Relaxed structures: Nb3S4

Films of Nb3S4 with (0001) faces were cut to different thicknesses. Each has the bulk's composition, and bare surfaces. The in-plane lattice was held at the bulk's, and all atoms relaxed.

The (0001) surface of Nb3S4 (P63/m), 5.0 Å film, relaxed in r2SCAN:
21
Lattice="9.627 0 0 -4.8135 8.3372 0 0 0 16.3445" pbc="T T F"
S 1.469 3.354 6.097
S -2.644 5.388 6.097
S 1.174 7.933 6.097
S 4.814 2.779 6.535
Nb -0.822 3.867 6.831
Nb 1.876 5.692 6.831
Nb -1.054 7.115 6.831
S 2.833 0.565 8.172
Nb 5.291 0.984 8.172
S 7.721 2.171 8.172
Nb 3.02 3.263 8.172
Nb 6.129 4.091 8.172
S 0 5.558 8.172
S 3.886 5.602 8.172
Nb -0.822 3.867 9.514
Nb 1.876 5.692 9.514
Nb -1.054 7.115 9.514
S 4.814 2.779 9.81
S 1.469 3.354 10.248
S -2.644 5.388 10.248
S 1.174 7.933 10.248

The (0001) surface of Nb3S4 (P63/m), 5.0 Å film, relaxed in PBEsol:
21
Lattice="9.5353 0 0 -4.7676 8.2578 0 0 0 16.3445" pbc="T T F"
S 1.478 3.314 6.108
S -2.637 5.321 6.108
S 1.158 7.881 6.108
S 4.768 2.753 6.533
Nb -0.792 3.839 6.823
Nb 1.839 5.652 6.823
Nb -1.047 7.024 6.823
S 2.825 0.56 8.172
Nb 5.256 0.987 8.172
S 7.637 2.167 8.172
Nb 2.994 3.213 8.172
Nb 6.053 4.058 8.172
S 0 5.505 8.172
S 3.84 5.531 8.172
Nb -0.792 3.839 9.521
Nb 1.839 5.652 9.521
Nb -1.047 7.024 9.521
S 4.768 2.753 9.812
S 1.478 3.314 10.236
S -2.637 5.321 10.236
S 1.158 7.881 10.236

The (0001) surface of Nb3S4 (P63/m), 6.7 Å film, relaxed in r2SCAN:
28
Lattice="9.627 0 0 -4.8135 8.3372 0 0 0 18.0167" pbc="T T F"
S 1.346 3.328 6.038
S -2.604 5.507 6.038
S 1.258 7.839 6.038
S 4.814 2.779 6.305
Nb -0.843 4.049 6.887
Nb 1.728 5.583 6.887
Nb -0.886 7.042 6.887
Nb 5.485 1.035 8.007
Nb 2.968 3.069 8.007
Nb 5.988 4.233 8.007
S 3.079 0.458 8.276
S 7.691 2.438 8.276
S 3.67 5.442 8.276
S 0 5.558 8.408
S 4.814 2.779 9.609
S 1.143 2.895 9.741
S -2.877 5.9 9.741
S 1.734 7.879 9.741
Nb -1.174 4.105 10.01
Nb 1.846 5.268 10.01
Nb -0.672 7.302 10.01
Nb 5.699 1.295 11.13
Nb 3.085 2.754 11.13
Nb 5.656 4.288 11.13
S 0 5.558 11.711
S 3.555 0.498 11.979
S 7.418 2.83 11.979
S 3.467 5.009 11.979

The (0001) surface of Nb3S4 (P63/m), 6.7 Å film, relaxed in PBEsol:
28
Lattice="9.5353 0 0 -4.7676 8.2578 0 0 0 18.0167" pbc="T T F"
S 1.346 3.277 6.085
S -2.602 5.454 6.085
S 1.257 7.785 6.085
S 4.768 2.753 6.335
Nb -0.839 3.999 6.895
Nb 1.724 5.531 6.895
Nb -0.885 6.985 6.895
Nb 5.44 1.035 8.035
Nb 2.944 3.029 8.035
Nb 5.919 4.194 8.035
S 3.043 0.47 8.283
S 7.606 2.4 8.283
S 3.654 5.387 8.283
S 0 5.505 8.397
S 4.768 2.753 9.62
S 1.114 2.87 9.733
S -2.839 5.858 9.733
S 1.725 7.787 9.733
Nb -1.152 4.064 9.981
Nb 1.824 5.228 9.981
Nb -0.672 7.223 9.981
Nb 5.652 1.273 11.121
Nb 3.044 2.726 11.121
Nb 5.607 4.259 11.121
S 0 5.505 11.682
S 3.511 0.473 11.932
S 7.37 2.804 11.932
S 3.422 4.981 11.932

The (0001) surface of Nb3S4 (P63/m), 8.4 Å film, relaxed in r2SCAN:
35
Lattice="9.627 0 0 -4.8135 8.3372 0 0 0 19.6889" pbc="T T F"
S 1.343 3.21 6.187
S -2.705 5.569 6.187
S 1.362 7.895 6.187
S 4.814 2.779 6.385
Nb -0.885 4.082 6.745
Nb 1.721 5.53 6.745
Nb -0.836 7.062 6.745
S 3 0.491 8.098
Nb 5.41 1.067 8.128
S 7.702 2.353 8.098
Nb 3.032 3.118 8.128
Nb 5.998 4.152 8.128
S 3.739 5.494 8.098
S 0 5.558 8.296
S 4.814 2.779 9.844
S 1.22 2.95 9.844
Nb -1.206 3.951 9.844
Nb 1.995 5.318 9.844
S -2.868 5.805 9.844
Nb -0.789 7.406 9.844
S 1.648 7.919 9.844
S 0 5.558 11.392
S 3 0.491 11.591
Nb 5.41 1.067 11.561
S 7.702 2.353 11.591
Nb 3.032 3.118 11.561
Nb 5.998 4.152 11.561
S 3.739 5.494 11.591
Nb -0.885 4.082 12.944
Nb 1.721 5.53 12.944
Nb -0.836 7.062 12.944
S 4.814 2.779 13.304
S 1.343 3.21 13.502
S -2.705 5.569 13.502
S 1.362 7.895 13.502

The (0001) surface of Nb3S4 (P63/m), 8.4 Å film, relaxed in PBEsol:
35
Lattice="9.5353 0 0 -4.7676 8.2578 0 0 0 19.6889" pbc="T T F"
S 1.314 3.143 6.266
S -2.703 5.548 6.266
S 1.388 7.824 6.266
S 4.768 2.753 6.409
Nb -0.9 4.036 6.771
Nb 1.723 5.46 6.771
Nb -0.822 7.02 6.771
S 2.975 0.497 8.131
Nb 5.371 1.06 8.15
S 7.617 2.328 8.131
Nb 3 3.076 8.15
Nb 5.931 4.121 8.15
S 3.711 5.433 8.131
S 0 5.505 8.301
S 4.768 2.753 9.844
S 1.194 2.922 9.844
Nb -1.169 3.925 9.844
Nb 1.953 5.283 9.844
S -2.834 5.763 9.844
Nb -0.784 7.308 9.844
S 1.641 7.831 9.844
S 0 5.505 11.388
Nb 5.371 1.06 11.539
Nb 3 3.076 11.539
Nb 5.931 4.121 11.539
S 2.975 0.497 11.557
S 7.617 2.328 11.557
S 3.711 5.433 11.557
Nb -0.9 4.036 12.918
Nb 1.723 5.46 12.918
Nb -0.822 7.02 12.918
S 4.768 2.753 13.28
S 1.314 3.143 13.423
S -2.703 5.548 13.423
S 1.388 7.824 13.423
